Crystal record: AgAlSiS4 (C2)

AgAlSiS4 was built from AgAlGeS4 (I-4) by rearranging the Al and Ag atoms into a pattern of space group C2, then replacing Ge by Si.

The geometry is from HSE06 (VASP, 500 eV cutoff) under symmetry constraints. Values from r2SCAN (VASP) and the machine-learned potential PET-OMAD-S follow a separate relaxation.

Computing times, on virtual CPUs of a shared Intel Xeon server
Method | k-points | One run
HSE06 (VASP) | 2×2×1 | 4.9 min on 8 CPUs
r2SCAN (VASP) | 3×3×2 | 5.4 min on 2 CPUs
rSCAN (VASP) | 3×3×2 | 11 min on 1 CPU
LMBJ (VASP) | 3×3×2 | 6.9 min on 2 CPUs
HSEsol (VASP) | 2×2×1 | 1.7 min on 8 CPUs
PET-OMAD-S | n/a | under 1 s on 1 CPU
One run is the wall time to compute the 21-atom cell from scratch, at fixed geometry with those k-points, plus any analysis of its bands, orbitals and charges, which differs between methods. Semilocal runs correct the energies, forces and stresses of HSE06 (VASP) for a coarse k-mesh, and a single run's time leaves them out.

The formation energy's elemental references include the S8 molecule. The HSE06 k-mesh is coarse, which can put its gap about 0.1 eV off.

data_AgAlSiS4
_symmetry_space_group_name_H-M 'C2'
_symmetry_Int_Tables_number 5
_cell_length_a 8.082
_cell_length_b 9.584
_cell_length_c 12.685
_cell_angle_alpha 90
_cell_angle_beta 108.5
_cell_angle_gamma 90
loop_
_atom_site_label
_atom_site_fract_x
_atom_site_fract_y
_atom_site_fract_z
Al1 0.1466 0.6755 0.3241
Ag1 0 0.1574 0
S1 0.107 0.3025 0.6508
S2 0.4048 0.297 0.3132
S3 0.2682 0.3046 0.0145
S4 0.2911 0.027 0.5298
S5 0.0843 0.0195 0.174
S6 0.1194 0.5467 0.1597
Si1 0 0.415 0.5
Si2 0.3593 0.4192 0.166
Ag2 0.1488 0.1539 0.3496
Al2 0 0.6861 0

At 0 K, PET-OMAD-S finds no imaginary vibration at the zone centre.

Property | Method and value
Band gap (eV) | HSE06 gives 3.16, r2SCAN gives 2.51
Formation energy (eV/atom) | HSE06 gives −0.759, r2SCAN gives −0.799, PET-OMAD-S gives −0.677
Volume per atom (Å³) | HSE06 gives 22.19, r2SCAN gives 21.97, PET-OMAD-S gives 21.32
Bulk modulus (GPa) | PET-OMAD-S gives 41
Harmonic-mean electron mass (m_e) | r2SCAN gives 1.344
Harmonic-mean hole mass (m_e) | r2SCAN gives 1.25

PBEsol in the program GPAW disagrees on the harmonic-mean hole mass, giving 0.89 m_e.